Tetragonal KYScTaO6 from first principles

This crystal was modelled from KLaAlTaO6 (P4mm) by replacing Al by Bi, then replacing La by Y, then replacing Bi by Sc.

The geometry is from PBE+D3(BJ) (VASP, 520 eV cutoff) under symmetry constraints. Single-point runs followed with LAK (VASP).

Computing times, on virtual CPUs of a shared server
Method | k-points | One run
PBE+D3(BJ) (VASP) | 7×7×3 | 1.7 min on 1 CPU
LAK (VASP) | 7×7×3 | 5.2 min on 1 CPU
One run is the wall time to compute the 10-atom cell from scratch, at fixed geometry with those k-points, plus any analysis of its bands, orbitals and charges, which differs between methods.

An atom moved by 0.8 Å as the cell relaxed, so its bonds may not be those that it was built with. The cell's proportions changed by 30% as it relaxed. A machine-learned potential finds that this structure, once disturbed, distorts and gains at least 50 meV per atom.

Property | Method and value
Band gap (eV) | PBE+D3(BJ) gives 2.11, LAK gives 2.77
Formation energy (eV/atom) | PBE+D3(BJ) gives −3.097
Volume per atom (Å³) | PBE+D3(BJ) gives 13.05

In PBE+D3(BJ) the gap is indirect; the valence edge is mainly O p; the conduction edge is mainly Ta d.

data_KYScTaO6
_symmetry_space_group_name_H-M 'P4mm'
_symmetry_Int_Tables_number 99
_cell_length_a 3.987
_cell_length_b 3.987
_cell_length_c 8.206
_cell_angle_alpha 90
_cell_angle_beta 90
_cell_angle_gamma 90
loop_
_atom_site_label
_atom_site_fract_x
_atom_site_fract_y
_atom_site_fract_z
O1 0 0.5 0.9875
O2 0 0 0.2394
O3 0 0.5 0.5478
O4 0 0 0.7609
Sc1 0 0 0.489
K1 0.5 0.5 0.2422
Y1 0.5 0.5 0.7012
Ta1 0 0 0.9964

K has 8 O at 2.82 to 2.89 Å; Y has 4 O at 2.36 Å; Sc has 6 O at 2.05 to 2.23 Å.